Relaxed structures: NbVNi6

A uniaxial stress strained NbVNi6 along [001]. Positive strain is tensile. Indices refer to the conventional cell of the ordered crystal (C2/m). On the tetragonal axes of the simpler crystal in which V and Nb aren't told apart, [001] is of the type <100>. The atoms and the rest of the lattice relaxed, so that the only stress is the imposed one.

NbVNi6 (C2/m), relaxed in vdW-DF-C09 (SIESTA):
{"group": "C2/m", "cell": {"a": 8.073, "b": 3.545, "c": 7.079, "beta": 115.92}, "sites": [["Nb", "2a", 0, 0, 0], ["Ni", "4i", 0.0012, 0.5, 0.7408], ["Ni", "4i", 0.2475, 0, 0.8679], ["Ni", "4i", 0.2488, 0.5, 0.6198], ["V", "2c", 0, 0, 0.5]]}

NbVNi6 (C2/m), -2% uniaxial strain along [001], relaxed in PBEsol (VASP):
{"group": "C2/m", "cell": {"a": 8.081, "b": 3.571, "c": 6.925, "beta": 115.31}, "sites": [["Nb", "2a", 0, 0, 0], ["Ni", "4i", 0.002, 0.5, 0.7404], ["Ni", "4i", 0.2479, 0, 0.8679], ["Ni", "4i", 0.2498, 0.5, 0.6196], ["V", "2c", 0, 0, 0.5]]}

NbVNi6 (C2/m), -2% uniaxial strain along [001], relaxed in vdW-DF-C09 (SIESTA):
{"group": "C2/m", "cell": {"a": 8.084, "b": 3.575, "c": 6.938, "beta": 115.29}, "sites": [["Nb", "2a", 0, 0, 0], ["Ni", "4i", 0.0018, 0.5, 0.7401], ["Ni", "4i", 0.248, 0, 0.8677], ["Ni", "4i", 0.25, 0, 0.3802], ["V", "2c", 0, 0, 0.5]]}

NbVNi6 (C2/m), -1% uniaxial strain along [001], relaxed in PBEsol (VASP):
{"group": "C2/m", "cell": {"a": 8.076, "b": 3.553, "c": 6.995, "beta": 115.59}, "sites": [["Nb", "2a", 0, 0, 0], ["Ni", "4i", 0.0017, 0.5, 0.7406], ["Ni", "4i", 0.2477, 0, 0.8679], ["Ni", "4i", 0.2493, 0.5, 0.6195], ["V", "2c", 0, 0, 0.5]]}

NbVNi6 (C2/m), -1% uniaxial strain along [001], relaxed in vdW-DF-C09 (SIESTA):
{"group": "C2/m", "cell": {"a": 8.076, "b": 3.559, "c": 7.009, "beta": 115.61}, "sites": [["Nb", "2a", 0, 0, 0], ["Ni", "4i", 0.0015, 0.5, 0.7403], ["Ni", "4i", 0.2479, 0, 0.8678], ["Ni", "4i", 0.2495, 0.5, 0.6198], ["V", "2c", 0, 0, 0.5]]}

NbVNi6 (C2/m), +1% uniaxial strain along [001], relaxed in PBEsol (VASP):
{"group": "C2/m", "cell": {"a": 8.071, "b": 3.518, "c": 7.136, "beta": 116.15}, "sites": [["Nb", "2a", 0, 0, 0], ["Ni", "4i", 0.0009, 0.5, 0.7407], ["Ni", "4i", 0.2472, 0, 0.8679], ["Ni", "4i", 0.2482, 0.5, 0.6193], ["V", "2c", 0, 0, 0.5]]}

NbVNi6 (C2/m), +1% uniaxial strain along [001], relaxed in vdW-DF-C09 (SIESTA):
{"group": "C2/m", "cell": {"a": 8.074, "b": 3.527, "c": 7.151, "beta": 116.24}, "sites": [["Nb", "2a", 0, 0, 0], ["Ni", "4i", 0.0013, 0.5, 0.741], ["Ni", "4i", 0.247, 0, 0.8677], ["Ni", "4i", 0.2482, 0.5, 0.6195], ["V", "2c", 0, 0, 0.5]]}

NbVNi6 (C2/m), +2% uniaxial strain along [001], relaxed in PBEsol (VASP):
{"group": "C2/m", "cell": {"a": 8.072, "b": 3.5, "c": 7.207, "beta": 116.41}, "sites": [["Nb", "2a", 0, 0, 0], ["Ni", "4i", 0.0005, 0.5, 0.7408], ["Ni", "4i", 0.2469, 0, 0.8679], ["Ni", "4i", 0.2477, 0.5, 0.6193], ["V", "2c", 0, 0, 0.5]]}

NbVNi6 (C2/m), +2% uniaxial strain along [001], relaxed in vdW-DF-C09 (SIESTA):
{"group": "C2/m", "cell": {"a": 8.074, "b": 3.51, "c": 7.222, "beta": 116.5}, "sites": [["Nb", "2a", 0, 0, 0], ["Ni", "4i", 0.0009, 0.5, 0.741], ["Ni", "4i", 0.2465, 0, 0.8675], ["Ni", "4i", 0.2476, 0.5, 0.6191], ["V", "2c", 0, 0, 0.5]]}

NbVNi6 (C2/m), +2% uniaxial strain along [001], other dimensions held, relaxed in PBEsol (VASP):
{"group": "C2/m", "cell": {"a": 8.103, "b": 3.535, "c": 7.207, "beta": 116.32}, "sites": [["Nb", "2a", 0, 0, 0], ["Ni", "4i", 0.0008, 0.5, 0.7409], ["Ni", "4i", 0.2471, 0, 0.8679], ["Ni", "4i", 0.248, 0.5, 0.6193], ["V", "2c", 0, 0, 0.5]]}

NbVNi6 (C2/m), +2% uniaxial strain along [001], other dimensions held, relaxed in vdW-DF-C09 (SIESTA):
{"group": "C2/m", "cell": {"a": 8.104, "b": 3.544, "c": 7.222, "beta": 116.37}, "sites": [["Nb", "2a", 0, 0, 0], ["Ni", "4i", 0.0005, 0.5, 0.7403], ["Ni", "4i", 0.2471, 0, 0.8676], ["Ni", "4i", 0.2484, 0.5, 0.6191], ["V", "2c", 0, 0, 0.5]]}
